Relaxed structures: LuYO4

In LuYO4, every Lu atom was replaced by Sc or La. Each began in the structure of LuYO4, and the atoms and the lattice relaxed within its symmetry.

LuYO4 (Cm), relaxed in r2SCAN (our DFT code):
{"group": "Cm", "cell": {"a": 6.77, "b": 3.65, "c": 6.102, "beta": 96.04}, "sites": [["Lu", "2a", 0.4997, 0.5, 0.9999], ["O", "2a", 0.0343, 0, 0.3693], ["O", "2a", 0.0869, 0.5, 0.7842], ["O", "2a", 0.2742, 0.5, 0.6816], ["O", "2a", 0.3267, 0, 0.0772], ["Y", "2a", 0.3631, 0, 0.457]]}

LuYO4 (Cm), relaxed in BLYP (VASP):
{"group": "Cm", "cell": {"a": 6.908, "b": 3.701, "c": 6.244, "beta": 95.7}, "sites": [["Lu", "2a", 0.0007, 0, 0.0005], ["O", "2a", 0.0342, 0, 0.369], ["O", "2a", 0.0842, 0.5, 0.7804], ["O", "2a", 0.2774, 0.5, 0.683], ["O", "2a", 0.327, 0, 0.0801], ["Y", "2a", 0.3616, 0, 0.4562]]}

LuYO4 (Cm), relaxed in revTPSS (VASP):
{"group": "Cm", "cell": {"a": 6.685, "b": 3.645, "c": 6.01, "beta": 96.32}, "sites": [["Lu", "2a", 0.4987, 0.5, 0.9995], ["O", "2a", 0.0343, 0, 0.371], ["O", "2a", 0.0864, 0.5, 0.7898], ["O", "2a", 0.2742, 0.5, 0.6765], ["O", "2a", 0.3268, 0, 0.0748], ["Y", "2a", 0.3647, 0, 0.4576]]}

LuYO4 (Cm), relaxed in OFR2 (VASP):
{"group": "Cm", "cell": {"a": 6.755, "b": 3.638, "c": 6.062, "beta": 96.0}, "sites": [["Lu", "2a", 0.0001, 0, 0.0002], ["O", "2a", 0.0344, 0, 0.3704], ["O", "2a", 0.0851, 0.5, 0.7847], ["O", "2a", 0.2761, 0.5, 0.6803], ["O", "2a", 0.3266, 0, 0.0768], ["Y", "2a", 0.3627, 0, 0.4568]]}

ScYO4 (Cm), relaxed in BLYP (VASP):
{"group": "Cm", "cell": {"a": 6.801, "b": 3.612, "c": 6.064, "beta": 95.83}, "sites": [["O", "2a", 0.034, 0, 0.3584], ["O", "2a", 0.0839, 0.5, 0.7901], ["O", "2a", 0.2797, 0.5, 0.6929], ["O", "2a", 0.3244, 0, 0.0709], ["Sc", "2a", 0.0019, 0, 0.0016], ["Y", "2a", 0.361, 0, 0.4553]]}

ScYO4 (Cm), relaxed in revTPSS (VASP):
{"group": "Cm", "cell": {"a": 6.707, "b": 3.58, "c": 5.954, "beta": 95.99}, "sites": [["O", "2a", 0.0344, 0, 0.361], ["O", "2a", 0.0845, 0.5, 0.7936], ["O", "2a", 0.2777, 0.5, 0.6903], ["O", "2a", 0.3247, 0, 0.0681], ["Sc", "2a", 0.0015, 0, 0.0004], ["Y", "2a", 0.3622, 0, 0.4558]]}

ScYO4 (Cm), relaxed in OFR2 (VASP):
{"group": "Cm", "cell": {"a": 6.669, "b": 3.55, "c": 5.91, "beta": 96.04}, "sites": [["O", "2a", 0.0346, 0, 0.3602], ["O", "2a", 0.0841, 0.5, 0.7934], ["O", "2a", 0.2783, 0.5, 0.6909], ["O", "2a", 0.3241, 0, 0.068], ["Sc", "2a", 0.0018, 0, 0.0009], ["Y", "2a", 0.362, 0, 0.4557]]}

LaYO4 (Cm), relaxed in PBEsol (our DFT code):
{"group": "Cm", "cell": {"a": 6.615, "b": 3.956, "c": 6.392, "beta": 97.83}, "sites": [["La", "2a", 0.0208, 0, 0.0036], ["O", "2a", 0.1665, 0.5, 0.8973], ["O", "2a", 0.2375, 0, 0.3572], ["O", "2a", 0.3964, 0, 0.2151], ["O", "2a", 0.4695, 0.5, 0.6159], ["Y", "2a", 0.1243, 0.5, 0.5417]]}

LaYO4 (Cm), relaxed in BLYP (VASP):
{"group": "Cm", "cell": {"a": 6.812, "b": 4.015, "c": 6.577, "beta": 97.79}, "sites": [["La", "2a", 0.0197, 0, 0.0023], ["O", "2a", 0.1684, 0.5, 0.8968], ["O", "2a", 0.2324, 0, 0.3536], ["O", "2a", 0.3997, 0, 0.2187], ["O", "2a", 0.4683, 0.5, 0.6169], ["Y", "2a", 0.1265, 0.5, 0.5425]]}

LaYO4 (Cm), relaxed in revTPSS (VASP):
{"group": "Cm", "cell": {"a": 6.628, "b": 4.009, "c": 6.448, "beta": 98.04}, "sites": [["La", "2a", 0.0222, 0, 0.0033], ["O", "2a", 0.1656, 0.5, 0.8977], ["O", "2a", 0.2378, 0, 0.3598], ["O", "2a", 0.3978, 0, 0.2124], ["O", "2a", 0.47, 0.5, 0.6161], ["Y", "2a", 0.1216, 0.5, 0.5415]]}

LaYO4 (Cm), relaxed in OFR2 (VASP):
{"group": "Cm", "cell": {"a": 6.607, "b": 3.966, "c": 6.399, "beta": 97.95}, "sites": [["La", "2a", 0.0214, 0, 0.0035], ["O", "2a", 0.1664, 0.5, 0.8976], ["O", "2a", 0.2361, 0, 0.3591], ["O", "2a", 0.3982, 0, 0.2136], ["O", "2a", 0.4695, 0.5, 0.6156], ["Y", "2a", 0.1233, 0.5, 0.5415]]}

LaYO4 (Cm), held on the lattice of LuYO4, relaxed in r2SCAN (our DFT code):
{"group": "Cm", "cell": {"a": 6.77, "b": 3.65, "c": 6.102, "beta": 96.04}, "sites": [["La", "2a", 0.4877, 0.5, 0.9955], ["O", "2a", 0.037, 0, 0.3892], ["O", "2a", 0.1026, 0.5, 0.7762], ["O", "2a", 0.2685, 0.5, 0.6475], ["O", "2a", 0.3223, 0, 0.1003], ["Y", "2a", 0.3668, 0, 0.4605]]}

LaYO4 (Cm), held on the lattice of LuYO4, relaxed in PBEsol (our DFT code):
{"group": "Cm", "cell": {"a": 6.753, "b": 3.631, "c": 6.051, "beta": 95.9}, "sites": [["La", "2a", 0.4882, 0.5, 0.9953], ["O", "2a", 0.037, 0, 0.3897], ["O", "2a", 0.1027, 0.5, 0.7766], ["O", "2a", 0.2691, 0.5, 0.6477], ["O", "2a", 0.3221, 0, 0.0996], ["Y", "2a", 0.366, 0, 0.4602]]}

LaYO4 (Cm), held on the lattice of LuYO4, relaxed in BLYP (VASP):
{"group": "Cm", "cell": {"a": 6.908, "b": 3.701, "c": 6.244, "beta": 95.7}, "sites": [["La", "2a", 0.492, 0.5, 0.9969], ["O", "2a", 0.0361, 0, 0.3873], ["O", "2a", 0.0965, 0.5, 0.7718], ["O", "2a", 0.2727, 0.5, 0.6532], ["O", "2a", 0.324, 0, 0.1006], ["Y", "2a", 0.3637, 0, 0.4593]]}

LaYO4 (Cm), held on the lattice of LuYO4, relaxed in revTPSS (VASP):
{"group": "Cm", "cell": {"a": 6.69, "b": 3.643, "c": 6.01, "beta": 96.28}, "sites": [["La", "2a", 0.4845, 0.5, 0.9944], ["O", "2a", 0.0377, 0, 0.391], ["O", "2a", 0.1041, 0.5, 0.7825], ["O", "2a", 0.2677, 0.5, 0.6414], ["O", "2a", 0.3213, 0, 0.0988], ["Y", "2a", 0.3696, 0, 0.4611]]}

LaYO4 (Cm), held on the lattice of LuYO4, relaxed in OFR2 (VASP):
{"group": "Cm", "cell": {"a": 6.754, "b": 3.638, "c": 6.062, "beta": 96.01}, "sites": [["La", "2a", 0.4877, 0.5, 0.9955], ["O", "2a", 0.0372, 0, 0.3898], ["O", "2a", 0.1009, 0.5, 0.7777], ["O", "2a", 0.2707, 0.5, 0.6468], ["O", "2a", 0.322, 0, 0.0992], ["Y", "2a", 0.3666, 0, 0.4601]]}
